Tetragonal Ni4AgZn5 from first principles

The starting structure is that of NiZn (Pm-3m), with 1/5 of the Ni replaced by Ag in one ordered arrangement.

Method
PBE: plane-wave DFT (VASP), gave the structure
MACE-MPA-0: machine-learned potential, relaxed for itself

Computing times, on virtual CPUs of a shared server
Method | k-points | One run
PBE (VASP) | 11×11×2 | not given
r2SCAN (Quantum ESPRESSO) | 11×11×2 | 26 min on 16 CPUs
MACE-MPA-0 | n/a | under 1 s on 1 CPU
One run is the wall time to compute the 10-atom cell from scratch, at fixed geometry with those k-points, plus any analysis of its bands, orbitals and charges, which differs between methods.

The density of states is a broadened average over interpolated bands, and can be 20% or more from the value at the Fermi level itself. The properties listed below are for a state with no moment on Ni.

Structure
The crystal is tetragonal (P4/mmm). Its primitive cell in extended XYZ format, in Å:
10
Lattice="2.747 0 0 0 2.747 0 0 0 17.1269" pbc="T T T"
Ni 0 0 3.719
Ni 0 0 6.952
Ni 0 0 10.175
Ni 0 0 13.408
Zn 1.374 1.374 2.112
Zn 1.374 1.374 5.344
Zn 1.374 1.374 8.563
Zn 1.374 1.374 11.783
Zn 1.374 1.374 15.015
Ag 0 0 0

Properties
Property | PBE | MACE-MPA-0
Formation energy (eV/atom) | −0.207 | −0.203
Bulk modulus (GPa) | n/a | 120
Density of states within 0.4 eV of E_F (states/eV per atom) | 0.38 | n/a

Stability
At 0 K, MACE-MPA-0 finds no imaginary vibration in a supercell of 40 atoms.